Relaxed structures: In4PAs2Sb

In In4PAs2Sb, every In atom was replaced by B, Al or Ga. Each began in the structure of In4PAs2Sb, and the atoms and the lattice relaxed within its symmetry.

In4PAs2Sb (Pmm2), relaxed in r2SCAN:
{"group": "Pmm2", "cell": {"a": 4.358, "b": 8.75, "c": 6.156}, "sites": [["As", "2h", 0.5, 0.2612, 0.2508], ["In", "1c", 0.5, 0, 0.4692], ["In", "1d", 0.5, 0.5, 0.5193], ["In", "2g", 0, 0.268, 0.0041], ["P", "1b", 0, 0.5, 0.7501], ["Sb", "1a", 0, 0, 0.7515]]}

B4PAs2Sb (Pmm2), relaxed in r2SCAN:
{"group": "Pmm2", "cell": {"a": 3.42, "b": 6.856, "c": 4.833}, "sites": [["As", "2h", 0.5, 0.2619, 0.2502], ["B", "1c", 0.5, 0, 0.4621], ["B", "1d", 0.5, 0.5, 0.5269], ["B", "2g", 0, 0.274, 0.0035], ["P", "1b", 0, 0.5, 0.7573], ["Sb", "1a", 0, 0, 0.7464]]}

B4PAs2Sb (Pmm2), relaxed in PBEsol:
{"group": "Pmm2", "cell": {"a": 3.405, "b": 6.829, "c": 4.813}, "sites": [["As", "2h", 0.5, 0.2623, 0.2502], ["B", "1c", 0.5, 0, 0.4613], ["B", "1d", 0.5, 0.5, 0.5275], ["B", "2g", 0, 0.2743, 0.0036], ["P", "1b", 0, 0.5, 0.7565], ["Sb", "1a", 0, 0, 0.7471]]}

Al4PAs2Sb (Pmm2), relaxed in r2SCAN:
{"group": "Pmm2", "cell": {"a": 4.066, "b": 8.151, "c": 5.731}, "sites": [["Al", "1c", 0.5, 0, 0.467], ["Al", "1d", 0.5, 0.5, 0.5199], ["Al", "2g", 0, 0.2705, 0.0052], ["As", "2h", 0.5, 0.2624, 0.2506], ["P", "1b", 0, 0.5, 0.7498], ["Sb", "1a", 0, 0, 0.7516]]}

Ga4PAs2Sb (Pmm2), relaxed in r2SCAN:
{"group": "Pmm2", "cell": {"a": 4.053, "b": 8.119, "c": 5.706}, "sites": [["As", "2h", 0.5, 0.2615, 0.2505], ["Ga", "1c", 0.5, 0, 0.4689], ["Ga", "1d", 0.5, 0.5, 0.5204], ["Ga", "2g", 0, 0.2697, 0.0042], ["P", "1b", 0, 0.5, 0.7513], ["Sb", "1a", 0, 0, 0.7502]]}

Ga4PAs2Sb (Pmm2), held on the lattice of In4PAs2Sb, relaxed in r2SCAN:
{"group": "Pmm2", "cell": {"a": 4.358, "b": 8.75, "c": 6.157}, "sites": [["As", "2h", 0.5, 0.2598, 0.2501], ["Ga", "1c", 0.5, 0, 0.4736], ["Ga", "1d", 0.5, 0.5, 0.5167], ["Ga", "2g", 0, 0.2703, 0.003], ["P", "1b", 0, 0.5, 0.756], ["Sb", "1a", 0, 0, 0.7476]]}

Ga4PAs2Sb (Pmm2), held on the lattice of In4PAs2Sb, relaxed in PBEsol:
{"group": "Pmm2", "cell": {"a": 4.339, "b": 8.713, "c": 6.124}, "sites": [["As", "2h", 0.5, 0.2598, 0.2503], ["Ga", "1c", 0.5, 0, 0.4717], ["Ga", "1d", 0.5, 0.5, 0.5175], ["Ga", "2g", 0, 0.2705, 0.0027], ["P", "1b", 0, 0.5, 0.7561], ["Sb", "1a", 0, 0, 0.7487]]}
